Computed properties of LaAgGaIn (F-43m)

LaAgGaIn was modelled from LaAgZnIn (F-43m) by replacing Zn by Ga.

We optimised the atoms and lattice with plane-wave r2SCAN in our DFT code, keeping the symmetry. For comparison we relaxed it with PBEsol (our DFT code) and the machine-learned potential MACE-MPA-0.

Computing times, on virtual CPUs of a shared AMD EPYC server
Method | k-points | One run
r2SCAN (our DFT code) | 10×10×10 | 34 s on 1 CPU
r2SCAN (VASP) | 10×10×10 | not given
PBEsol (our DFT code) | 10×10×10 | 21 s on 1 CPU
SCAN (VASP) | 10×10×10 | not given
HSE06 (VASP) | 10×10×10 | not given
MACE-MPA-0 | n/a | under 1 s on 1 CPU
One run is the wall time to compute the 4-atom cell from scratch, at fixed geometry with those k-points, plus any analysis of its bands, orbitals and charges, which differs between methods. HSE06 (VASP) takes its exact exchange from every second k-point along each axis.

The crystal is cubic, F-43m (No. 216), with a = 7.192 Å. Its sites are Ga 4d (1/4, 1/4, 3/4); Ag 4c (1/4, 1/4, 1/4); In 4b (0, 0, 1/2); La 4a (0, 0, 0).

At 0 K, PBEsol finds no imaginary vibration at the zone centre.

Property | Method and value
Formation energy (eV/atom) | r2SCAN gives −0.434, PBEsol gives −0.422, MACE-MPA-0 gives −0.415
Volume per atom (Å³) | r2SCAN gives 23.25, PBEsol gives 22.38, MACE-MPA-0 gives 23.41
Bulk modulus (GPa) | PBEsol gives 70, MACE-MPA-0 gives 57
Shear modulus (GPa) | PBEsol gives 20, MACE-MPA-0 gives 14
Debye temperature from elasticity (K) | PBEsol gives 186, MACE-MPA-0 gives 156
Highest TO phonon at Γ (cm⁻¹) | PBEsol gives 149, MACE-MPA-0 gives 125

It has no band gap in r2SCAN. It has none in HSE06 either. mTASK in the program VASP has no result, as it failed a test of convergence.